Relaxed structures: In3B3N4P2

Hydrostatic pressure was applied to In3B3N4P2. The atoms and the lattice relaxed at each pressure.

In3B3N4P2 (Amm2), at 5 GPa, relaxed in r2SCAN+D3(BJ) (VASP):
{"group": "Amm2", "cell": {"a": 5.079, "b": 2.83, "c": 23.023}, "sites": [["B", "2a", 0, 0, 0.9686], ["B", "2b", 0.5, 0, 0.2162], ["B", "2b", 0.5, 0, 0.8094], ["In", "2a", 0, 0, 0.3396], ["In", "2a", 0, 0, 0.5894], ["In", "2b", 0.5, 0, 0.4397], ["N", "2a", 0, 0, 0.0285], ["N", "2a", 0, 0, 0.4375], ["N", "2b", 0.5, 0, 0.2774], ["N", "2b", 0.5, 0, 0.869], ["P", "2a", 0, 0, 0.694], ["P", "2b", 0.5, 0, 0.664]]}

In3B3N4P2 (Amm2), at 5 GPa, relaxed in rev-vdW-DF2 (VASP):
{"group": "Amm2", "cell": {"a": 5.091, "b": 2.844, "c": 22.996}, "sites": [["B", "2a", 0, 0, 0.9688], ["B", "2b", 0.5, 0, 0.2149], ["B", "2b", 0.5, 0, 0.8085], ["In", "2a", 0, 0, 0.3393], ["In", "2a", 0, 0, 0.5905], ["In", "2b", 0.5, 0, 0.4405], ["N", "2a", 0, 0, 0.0291], ["N", "2a", 0, 0, 0.438], ["N", "2b", 0.5, 0, 0.2764], ["N", "2b", 0.5, 0, 0.8685], ["P", "2a", 0, 0, 0.6966], ["P", "2b", 0.5, 0, 0.6622]]}

In3B3N4P2 (Amm2), at 10 GPa, relaxed in r2SCAN+D3(BJ) (VASP):
{"group": "Amm2", "cell": {"a": 4.906, "b": 2.821, "c": 22.438}, "sites": [["B", "2a", 0, 0, 0.9681], ["B", "2b", 0.5, 0, 0.2134], ["B", "2b", 0.5, 0, 0.8092], ["In", "2a", 0, 0, 0.3371], ["In", "2a", 0, 0, 0.5913], ["In", "2b", 0.5, 0, 0.4422], ["N", "2a", 0, 0, 0.0292], ["N", "2a", 0, 0, 0.4366], ["N", "2b", 0.5, 0, 0.2764], ["N", "2b", 0.5, 0, 0.8702], ["P", "2a", 0, 0, 0.6987], ["P", "2b", 0.5, 0, 0.6608]]}

In3B3N4P2 (Amm2), at 10 GPa, relaxed in rev-vdW-DF2 (VASP):
{"group": "Amm2", "cell": {"a": 4.944, "b": 2.819, "c": 22.399}, "sites": [["B", "2a", 0, 0, 0.9675], ["B", "2b", 0.5, 0, 0.2124], ["B", "2b", 0.5, 0, 0.8086], ["In", "2a", 0, 0, 0.3368], ["In", "2a", 0, 0, 0.5921], ["In", "2b", 0.5, 0, 0.4451], ["N", "2a", 0, 0, 0.0291], ["N", "2a", 0, 0, 0.4363], ["N", "2b", 0.5, 0, 0.2757], ["N", "2b", 0.5, 0, 0.87], ["P", "2a", 0, 0, 0.701], ["P", "2b", 0.5, 0, 0.6587]]}

In3B3N4P2 (Amm2), at 15 GPa, relaxed in r2SCAN+D3(BJ) (VASP):
{"group": "Amm2", "cell": {"a": 4.796, "b": 2.805, "c": 21.986}, "sites": [["B", "2a", 0, 0, 0.9668], ["B", "2b", 0.5, 0, 0.2119], ["B", "2b", 0.5, 0, 0.8096], ["In", "2a", 0, 0, 0.3351], ["In", "2a", 0, 0, 0.5923], ["In", "2b", 0.5, 0, 0.4454], ["N", "2a", 0, 0, 0.0289], ["N", "2a", 0, 0, 0.4351], ["N", "2b", 0.5, 0, 0.2763], ["N", "2b", 0.5, 0, 0.8717], ["P", "2a", 0, 0, 0.7017], ["P", "2b", 0.5, 0, 0.6585]]}

In3B3N4P2 (Amm2), at 15 GPa, relaxed in rev-vdW-DF2 (VASP):
{"group": "Amm2", "cell": {"a": 4.84, "b": 2.796, "c": 21.916}, "sites": [["B", "2a", 0, 0, 0.0344], ["B", "2b", 0.5, 0, 0.1906], ["B", "2b", 0.5, 0, 0.789], ["In", "2a", 0, 0, 0.4072], ["In", "2a", 0, 0, 0.6654], ["In", "2b", 0.5, 0, 0.5503], ["N", "2a", 0, 0, 0.5657], ["N", "2a", 0, 0, 0.9717], ["N", "2b", 0.5, 0, 0.1281], ["N", "2b", 0.5, 0, 0.7243], ["P", "2a", 0, 0, 0.2959], ["P", "2b", 0.5, 0, 0.3439]]}
